Relaxed structures: HfSnO4

Biaxial strain was applied to HfSnO4 in the (001) plane. Positive strain is tensile. Indices refer to the conventional cell of the ordered crystal (Cmmm). On the tetragonal axes of the simpler crystal in which Sn and Hf aren't told apart, (001) is of the type {001}. The atoms and the rest of the lattice relaxed, so that the only stress is the imposed one.

HfSnO4 (Cmmm), +1% biaxial strain in the (001) plane, relaxed in PBEsol (VASP):
{"group": "Cmmm", "cell": {"a": 6.842, "b": 6.893, "c": 3.175}, "sites": [["Hf", "2c", 0, 0.5, 0.5], ["O", "4g", 0.194, 0.5, 0], ["O", "4j", 0, 0.1955, 0.5], ["Sn", "2a", 0, 0, 0]]}

HfSnO4 (Cmmm), +2% biaxial strain in the (001) plane, relaxed in PBEsol (VASP):
{"group": "Cmmm", "cell": {"a": 6.909, "b": 6.961, "c": 3.156}, "sites": [["Hf", "2c", 0, 0.5, 0.5], ["O", "4g", 0.1938, 0.5, 0], ["O", "4j", 0, 0.1956, 0.5], ["Sn", "2a", 0, 0, 0]]}

HfSnO4 (Cmmm), +3% biaxial strain in the (001) plane, relaxed in PBEsol (VASP):
{"group": "Cmmm", "cell": {"a": 6.977, "b": 7.029, "c": 3.14}, "sites": [["Hf", "2c", 0, 0.5, 0.5], ["O", "4g", 0.1934, 0.5, 0], ["O", "4j", 0, 0.1955, 0.5], ["Sn", "2a", 0, 0, 0]]}

HfSnO4 (Cmmm), +3% biaxial strain in the (001) plane, other dimensions held, relaxed in PBEsol (VASP):
{"group": "Cmmm", "cell": {"a": 6.977, "b": 7.029, "c": 3.195}, "sites": [["Hf", "2c", 0, 0.5, 0.5], ["O", "4g", 0.1921, 0.5, 0], ["O", "4j", 0, 0.1948, 0.5], ["Sn", "2a", 0, 0, 0]]}
